Relaxed structures: Fe2CoGe

In Fe2CoGe, every Fe atom was replaced by Cr or Mn. Each began in the structure of Fe2CoGe, and the atoms and the lattice relaxed within its symmetry.

Fe2CoGe (P4/mmm), spin-polarized, relaxed in rVV10 (our DFT code):
{"group": "P4/mmm", "cell": {"a": 3.551, "c": 3.807}, "sites": [["Co", "1a", 0, 0, 0], ["Fe", "2e", 0, 0.5, 0.5], ["Ge", "1c", 0.5, 0.5, 0]]}

Fe2CoGe (P4/mmm), spin-polarized, relaxed in optPBE-vdW (VASP):
{"group": "P4/mmm", "cell": {"a": 3.54, "c": 3.806}, "sites": [["Co", "1a", 0, 0, 0], ["Fe", "2e", 0, 0.5, 0.5], ["Ge", "1c", 0.5, 0.5, 0]]}

Fe2CoGe (P4/mmm), spin-polarized, relaxed in HSE03 (our DFT code) (doubtful):
{"group": "P4/mmm", "cell": {"a": 3.68, "c": 3.806}, "sites": [["Co", "1a", 0, 0, 0], ["Fe", "2e", 0, 0.5, 0.5], ["Ge", "1c", 0.5, 0.5, 0]]}

Fe2CoGe (P4/mmm), spin-polarized, relaxed in LDA (CP2K):
{"group": "P4/mmm", "cell": {"a": 3.451, "c": 3.699}, "sites": [["Co", "1a", 0, 0, 0], ["Fe", "2e", 0, 0.5, 0.5], ["Ge", "1c", 0.5, 0.5, 0]]}

Cr2CoGe (P4/mmm), relaxed in rVV10 (our DFT code):
{"group": "P4/mmm", "cell": {"a": 3.449, "c": 4.04}, "sites": [["Co", "1a", 0, 0, 0], ["Cr", "2e", 0, 0.5, 0.5], ["Ge", "1c", 0.5, 0.5, 0]]}

Cr2CoGe (P4/mmm), relaxed in optPBE-vdW (VASP):
{"group": "P4/mmm", "cell": {"a": 3.43, "c": 4.039}, "sites": [["Co", "1a", 0, 0, 0], ["Cr", "2e", 0, 0.5, 0.5], ["Ge", "1c", 0.5, 0.5, 0]]}

Cr2CoGe (P4/mmm), relaxed in r2SCAN (our DFT code):
{"group": "P4/mmm", "cell": {"a": 3.403, "c": 3.98}, "sites": [["Co", "1a", 0, 0, 0], ["Cr", "2e", 0, 0.5, 0.5], ["Ge", "1c", 0.5, 0.5, 0]]}

Cr2CoGe (P4/mmm), relaxed in HSE06 (our DFT code):
{"group": "P4/mmm", "cell": {"a": 3.372, "c": 4.008}, "sites": [["Co", "1a", 0, 0, 0], ["Cr", "2e", 0, 0.5, 0.5], ["Ge", "1c", 0.5, 0.5, 0]]}

Cr2CoGe (P4/mmm), relaxed in HSE03 (our DFT code):
{"group": "P4/mmm", "cell": {"a": 3.375, "c": 4.006}, "sites": [["Co", "1a", 0, 0, 0], ["Cr", "2e", 0, 0.5, 0.5], ["Ge", "1c", 0.5, 0.5, 0]]}

Mn2CoGe (P4/mmm), spin-polarized, relaxed in rVV10 (our DFT code):
{"group": "P4/mmm", "cell": {"a": 3.647, "c": 3.678}, "sites": [["Co", "1a", 0, 0, 0], ["Ge", "1c", 0.5, 0.5, 0], ["Mn", "2e", 0, 0.5, 0.5]]}

Mn2CoGe (P4/mmm), spin-polarized, relaxed in optPBE-vdW (VASP):
{"group": "P4/mmm", "cell": {"a": 3.638, "c": 3.675}, "sites": [["Co", "1a", 0, 0, 0], ["Ge", "1c", 0.5, 0.5, 0], ["Mn", "2e", 0, 0.5, 0.5]]}

Mn2CoGe (P4/mmm), spin-polarized, relaxed in HSE06 (our DFT code) (doubtful):
{"group": "P4/mmm", "cell": {"a": 4.032, "c": 3.669}, "sites": [["Co", "1a", 0, 0, 0], ["Ge", "1c", 0.5, 0.5, 0], ["Mn", "2e", 0, 0.5, 0.5]]}

Mn2CoGe (P4/mmm), spin-polarized, relaxed in HSE03 (our DFT code) (doubtful):
{"group": "P4/mmm", "cell": {"a": 4.03, "c": 3.663}, "sites": [["Co", "1a", 0, 0, 0], ["Ge", "1c", 0.5, 0.5, 0], ["Mn", "2e", 0, 0.5, 0.5]]}

Mn2CoGe (P4/mmm), spin-polarized, relaxed in LDA (CP2K):
{"group": "P4/mmm", "cell": {"a": 3.542, "c": 3.583}, "sites": [["Co", "1a", 0, 0, 0], ["Ge", "1c", 0.5, 0.5, 0], ["Mn", "2e", 0, 0.5, 0.5]]}
